Relaxed structures: Sc4N2Te3

In Sc4N2Te3, one Sc atom in 16 (9-fold site) was replaced by Ca or Y. All runs used one cell of 36 atoms, in which the atoms and the lattice relaxed.

Ca substituting for Sc (9-fold site) in Sc4N2Te3 (Pnma), 1 in 16, relaxed in r2SCAN:
36
Lattice="-6.9177 0 -0.0261 -0.041 0 -10.6951 0 -11.2034 0" pbc="T T T"
N -3.787 -9.812 -10.707
N -3.787 -6.993 -10.707
Sc -2.207 -10.996 -9.943
Sc -2.207 -5.809 -9.943
Sc -4.818 -8.403 -9.673
Te -0.819 -8.403 -9.548
Sc -4.049 -2.801 -9.366
Te -6.349 -4.836 -8.858
Te -6.349 -0.765 -8.858
Te -2.871 -4.812 -7.197
Te -2.871 -0.79 -7.197
Te -4.423 -8.403 -6.908
Sc -0.54 -2.801 -6.676
Ca -1.377 -8.403 -6.597
Sc -5.631 -10.982 -6.07
Sc -5.631 -5.823 -6.07
N -6.645 -4.179 -5.354
N -6.645 -1.423 -5.354
N -0.235 -9.873 -5.247
N -0.235 -6.932 -5.247
Sc -1.293 -5.384 -4.578
Sc -1.293 -0.218 -4.578
Sc -5.716 -2.801 -4.231
Sc -6.418 -8.403 -4.056
Te -2.788 -2.801 -3.897
Te -4.015 -10.381 -3.524
Te -4.015 -6.424 -3.524
Te -0.589 -10.521 -1.84
Te -0.589 -6.284 -1.84
Te -6.186 -2.801 -1.41
Sc -2.816 -8.403 -1.273
Sc -2.212 -2.801 -1.115
Sc -4.746 -5.384 -0.782
Sc -4.746 -0.218 -0.782
N -3.18 -4.196 -0.016
N -3.18 -1.405 -0.016

Ca substituting for Sc (9-fold site) in Sc4N2Te3 (Pnma), 1 in 16, relaxed in PBEsol:
36
Lattice="-6.8282 0 -0.0316 -0.0495 0 -10.5836 0 -11.0644 0" pbc="T T T"
N -3.724 -9.686 -10.585
N -3.724 -6.91 -10.585
Sc -2.161 -10.872 -9.862
Sc -2.161 -5.725 -9.862
Te -0.759 -8.298 -9.568
Sc -4.703 -8.298 -9.505
Sc -4.022 -2.766 -9.278
Te -6.269 -4.818 -8.743
Te -6.269 -0.714 -8.743
Te -2.842 -4.756 -7.143
Te -2.842 -0.776 -7.143
Te -4.304 -8.298 -6.746
Ca -1.25 -8.298 -6.625
Sc -0.539 -2.766 -6.614
Sc -5.535 -10.861 -5.98
Sc -5.535 -5.736 -5.98
N -6.585 -4.126 -5.288
N -6.585 -1.406 -5.288
N -0.231 -9.744 -5.205
N -0.231 -6.852 -5.205
Sc -1.324 -5.327 -4.569
Sc -1.324 -0.205 -4.569
Sc -5.723 -2.766 -4.115
Sc -6.346 -8.298 -3.999
Te -2.798 -2.766 -3.933
Te -3.982 -10.263 -3.464
Te -3.982 -6.333 -3.464
Te -0.599 -10.441 -1.851
Te -0.599 -6.156 -1.851
Sc -2.784 -8.298 -1.29
Te -6.127 -2.766 -1.284
Sc -2.222 -2.766 -1.161
Sc -4.708 -5.333 -0.754
Sc -4.708 -0.199 -0.754
N -3.152 -4.144 -0.032
N -3.152 -1.388 -0.032

Y substituting for Sc (9-fold site) in Sc4N2Te3 (Pnma), 1 in 16, relaxed in r2SCAN:
36
Lattice="-6.8612 0 -0.012 -0.0187 0 -10.6724 0 -11.2613 0" pbc="T T T"
Sc -2.146 -11.052 -9.945
Sc -2.146 -5.84 -9.945
Sc -4.711 -8.446 -9.621
Te -0.779 -8.446 -9.464
Sc -3.991 -2.815 -9.352
Te -6.26 -4.849 -8.804
Te -6.26 -0.782 -8.804
Te -2.809 -4.87 -7.191
Te -2.809 -0.761 -7.191
Te -4.367 -8.446 -6.827
Sc -0.53 -2.815 -6.658
Y -1.325 -8.446 -6.543
Sc -5.559 -11.054 -6.043
Sc -5.559 -5.838 -6.043
N -0.275 -9.89 -5.279
N -0.275 -7.002 -5.279
N -6.57 -4.211 -5.314
N -6.57 -1.42 -5.314
Sc -1.295 -5.392 -4.56
Sc -1.295 -0.239 -4.56
Sc -5.647 -2.815 -4.193
Sc -6.341 -8.446 -3.983
Te -2.708 -2.815 -3.936
Te -4.017 -10.442 -3.488
Te -4.017 -6.45 -3.488
Te -0.6 -10.514 -1.859
Te -0.6 -6.378 -1.859
Te -6.119 -2.815 -1.382
Sc -2.842 -8.446 -1.325
Sc -2.204 -2.815 -1.135
Sc -4.727 -5.411 -0.763
Sc -4.727 -0.22 -0.763
N -3.718 -9.862 -0.009
N -3.718 -7.03 -0.009
N -3.141 -4.221 -0.023
N -3.141 -1.41 -0.023

Y substituting for Sc (9-fold site) in Sc4N2Te3 (Pnma), 1 in 16, relaxed in PBEsol:
36
Lattice="-6.7622 0 -0.0111 -0.0171 0 -10.5814 0 -11.1214 0" pbc="T T T"
N -3.66 -9.737 -10.568
N -3.66 -6.945 -10.568
Sc -2.079 -10.93 -9.887
Sc -2.079 -5.752 -9.887
Sc -4.571 -8.341 -9.456
Te -0.706 -8.341 -9.509
Sc -3.933 -2.78 -9.273
Te -6.16 -4.818 -8.694
Te -6.16 -0.743 -8.694
Te -2.763 -4.828 -7.16
Te -2.763 -0.732 -7.16
Te -4.245 -8.341 -6.662
Y -1.206 -8.341 -6.588
Sc -0.525 -2.78 -6.6
Sc -5.447 -10.934 -5.956
Sc -5.447 -5.748 -5.956
N -0.261 -9.765 -5.255
N -0.261 -6.917 -5.255
N -6.495 -4.157 -5.247
N -6.495 -1.404 -5.247
Sc -1.319 -5.34 -4.56
Sc -1.319 -0.221 -4.56
Sc -5.641 -2.78 -4.076
Te -2.717 -2.78 -4.001
Sc -6.261 -8.341 -3.943
Te -3.975 -10.328 -3.421
Te -3.975 -6.354 -3.421
Te -0.607 -10.42 -1.879
Te -0.607 -6.262 -1.879
Sc -2.802 -8.341 -1.321
Te -6.065 -2.78 -1.256
Sc -2.232 -2.78 -1.196
Sc -4.688 -5.361 -0.723
Sc -4.688 -0.199 -0.723
N -3.109 -4.167 -0.04
N -3.109 -1.394 -0.04
